Relaxed structures: W3GeSi5

Films of W3GeSi5 with (100) faces were cut to different thicknesses. Each has the bulk's composition, and bare surfaces. Indices refer to the conventional cell of the ordered crystal (Fmm2). On the tetragonal axes of the simpler crystal in which Si and Ge aren't told apart, (100) is of the type {110}. The in-plane lattice was held at the bulk's, and all atoms relaxed.

The (100) surface of W3GeSi5 (Fmm2), 4.6 Å film, relaxed in PBEsol:
18
Lattice="7.8751 0 0 -3.9375 6.8324 0 0 0 15.2776" pbc="T T F"
Ge 4.054 0 6.088
Si 1.197 0 6.335
Si -0.025 2.295 6.427
Si 5.276 2.337 6.426
Si 1.339 4.496 6.426
Si 3.913 4.537 6.427
W 2.613 2.257 6.671
W -1.324 4.575 6.671
W 6.583 0 6.89
W 2.646 0 8.388
W 6.551 2.257 8.607
W 2.613 4.575 8.607
Si 5.134 0 8.943
Si 1.339 2.337 8.852
Si 3.913 2.295 8.851
Si -0.025 4.537 8.851
Si 5.276 4.496 8.852
Ge 0.116 0 9.189

The (100) surface of W3GeSi5 (Fmm2), 6.8 Å film, relaxed in PBEsol:
27
Lattice="7.8751 0 0 -3.9375 6.8324 0 0 0 17.5551" pbc="T T F"
Ge 3.882 0 6.259
Si 1.333 0 6.47
Si -0.038 2.279 6.465
Si 5.291 2.3 6.486
Si 1.353 4.532 6.486
Si 3.9 4.554 6.465
W 6.561 0 6.642
W 2.615 2.3 6.653
W -1.323 4.532 6.653
Ge 0.029 0 8.778
W 2.664 0 8.778
Si 5.25 0 8.778
W -1.307 2.29 8.778
Si 1.329 2.309 8.778
Si 3.933 2.259 8.778
W 2.631 4.543 8.778
Si 5.266 4.523 8.778
Si -0.005 4.573 8.778
W 6.561 0 10.913
W 2.615 2.3 10.902
W -1.323 4.532 10.902
Si 1.333 0 11.086
Si -0.038 2.279 11.09
Si 5.291 2.3 11.069
Si 1.353 4.532 11.069
Si 3.9 4.554 11.09
Ge 3.882 0 11.296

The (100) surface of W3GeSi5 (Fmm2), 9.1 Å film, relaxed in PBEsol:
36
Lattice="7.8751 0 0 -3.9375 6.8324 0 0 0 19.8327" pbc="T T F"
Ge 3.868 0 6.257
Si 1.33 0 6.455
Si -0.048 2.288 6.472
Si 5.312 2.297 6.476
Si 1.374 4.535 6.476
Si 3.89 4.544 6.472
W 6.569 0 6.61
W 2.611 2.295 6.645
W -1.327 4.537 6.645
Si 5.258 0 8.731
Ge 0.016 0 8.777
W 2.642 0 8.77
W -1.317 2.29 8.807
Si 1.322 2.305 8.774
Si 3.935 2.265 8.761
W 2.621 4.542 8.807
Si 5.259 4.528 8.774
Si -0.002 4.567 8.761
W 2.621 2.29 11.025
W -1.317 4.542 11.025
Si 1.321 0 11.102
Ge 3.954 0 11.056
W 6.579 0 11.062
Si -0.002 2.265 11.072
Si 5.259 2.305 11.059
Si 1.322 4.528 11.059
Si 3.935 4.567 11.072
W 2.632 0 13.222
W 6.548 2.295 13.188
W 2.611 4.537 13.188
Si 5.267 0 13.378
Si 1.374 2.297 13.356
Si 3.89 2.288 13.361
Si -2.563 4.535 13.356
Si -0.048 4.544 13.361
Ge 7.805 0 13.576
